Relaxed structures: Ti2AsPSe8

Biaxial strain was applied to Ti2AsPSe8 in the (001) plane. Positive strain is tensile. Indices refer to the conventional cell of the ordered crystal (C2/m). The atoms and the rest of the lattice relaxed, so that the only stress is the imposed one.

Ti2AsPSe8 (C2/m), relaxed in rev-vdW-DF2 (VASP):
{"group": "C2/m", "cell": {"a": 11.847, "b": 6.955, "c": 8.696, "beta": 131.89}, "sites": [["As", "2d", 0, 0.5, 0.5], ["P", "2c", 0, 0, 0.5], ["Se", "4i", 0.0374, 0, 0.8261], ["Se", "4i", 0.0407, 0.5, 0.8392], ["Se", "8j", 0.2134, 0.2393, 0.6746], ["Ti", "4e", 0.25, 0.25, 0]]}

Ti2AsPSe8 (C2/m), -1.2% biaxial strain in the (001) plane, relaxed in r2SCAN+D3(BJ) (VASP):
{"group": "C2/m", "cell": {"a": 11.914, "b": 6.866, "c": 8.669, "beta": 132.15}, "sites": [["As", "2d", 0, 0.5, 0.5], ["P", "2c", 0, 0, 0.5], ["Se", "4i", 0.038, 0, 0.8242], ["Se", "4i", 0.0416, 0.5, 0.8373], ["Se", "8j", 0.2084, 0.2394, 0.6696], ["Ti", "4e", 0.25, 0.25, 0]]}

Ti2AsPSe8 (C2/m), -1.2% biaxial strain in the (001) plane, relaxed in rev-vdW-DF2 (VASP):
{"group": "C2/m", "cell": {"a": 11.702, "b": 6.871, "c": 8.656, "beta": 131.29}, "sites": [["As", "2c", 0, 0, 0.5], ["P", "2d", 0, 0.5, 0.5], ["Se", "4i", 0.0355, 0.5, 0.8259], ["Se", "4i", 0.0388, 0, 0.8389], ["Se", "8j", 0.2148, 0.2604, 0.6746], ["Ti", "4e", 0.25, 0.25, 0]]}

Ti2AsPSe8 (C2/m), -2.4% biaxial strain in the (001) plane, relaxed in r2SCAN+D3(BJ) (VASP):
{"group": "C2/m", "cell": {"a": 11.769, "b": 6.782, "c": 8.63, "beta": 131.55}, "sites": [["As", "2c", 0, 0, 0.5], ["P", "2d", 0, 0.5, 0.5], ["Se", "4i", 0.0362, 0.5, 0.8243], ["Se", "4i", 0.0397, 0, 0.8371], ["Se", "8j", 0.2099, 0.2604, 0.6697], ["Ti", "4e", 0.25, 0.25, 0]]}

Ti2AsPSe8 (C2/m), -2.4% biaxial strain in the (001) plane, relaxed in rev-vdW-DF2 (VASP):
{"group": "C2/m", "cell": {"a": 11.56, "b": 6.788, "c": 8.614, "beta": 130.64}, "sites": [["As", "2d", 0, 0.5, 0.5], ["P", "2c", 0, 0, 0.5], ["Se", "4i", 0.0337, 0, 0.8258], ["Se", "4i", 0.037, 0.5, 0.8386], ["Se", "8j", 0.2161, 0.24, 0.6745], ["Ti", "4e", 0.25, 0.25, 0]]}

Ti2AsPSe8 (C2/m), -3.6% biaxial strain in the (001) plane, relaxed in r2SCAN+D3(BJ) (VASP):
{"group": "C2/m", "cell": {"a": 11.624, "b": 6.699, "c": 8.591, "beta": 130.95}, "sites": [["As", "2d", 0, 0.5, 0.5], ["P", "2c", 0, 0, 0.5], ["Se", "4i", 0.0344, 0, 0.8243], ["Se", "4i", 0.0378, 0.5, 0.8368], ["Se", "8j", 0.2112, 0.2399, 0.6698], ["Ti", "4e", 0.25, 0.25, 0]]}

Ti2AsPSe8 (C2/m), -3.6% biaxial strain in the (001) plane, relaxed in rev-vdW-DF2 (VASP):
{"group": "C2/m", "cell": {"a": 11.418, "b": 6.704, "c": 8.571, "beta": 129.96}, "sites": [["As", "2c", 0, 0, 0.5], ["P", "2d", 0, 0.5, 0.5], ["Se", "4i", 0.032, 0.5, 0.8257], ["Se", "4i", 0.0352, 0, 0.8383], ["Se", "8j", 0.2174, 0.2595, 0.6744], ["Ti", "4e", 0.25, 0.25, 0]]}

Ti2AsPSe8 (C2/m), -3.6% biaxial strain in the (001) plane, other dimensions held, relaxed in r2SCAN+D3(BJ) (VASP):
{"group": "C2/m", "cell": {"a": 11.624, "b": 6.699, "c": 8.567, "beta": 131.71}, "sites": [["As", "2d", 0, 0.5, 0.5], ["P", "2c", 0, 0, 0.5], ["Se", "4i", 0.0331, 0, 0.8228], ["Se", "4i", 0.0364, 0.5, 0.8354], ["Se", "8j", 0.2125, 0.2399, 0.671], ["Ti", "4e", 0.25, 0.25, 0]]}

Ti2AsPSe8 (C2/m), -3.6% biaxial strain in the (001) plane, other dimensions held, relaxed in rev-vdW-DF2 (VASP):
{"group": "C2/m", "cell": {"a": 11.418, "b": 6.704, "c": 8.558, "beta": 130.86}, "sites": [["As", "2d", 0, 0.5, 0.5], ["P", "2c", 0, 0, 0.5], ["Se", "4i", 0.0303, 0, 0.8238], ["Se", "4i", 0.0335, 0.5, 0.8365], ["Se", "8j", 0.2189, 0.2404, 0.676], ["Ti", "4e", 0.25, 0.25, 0]]}
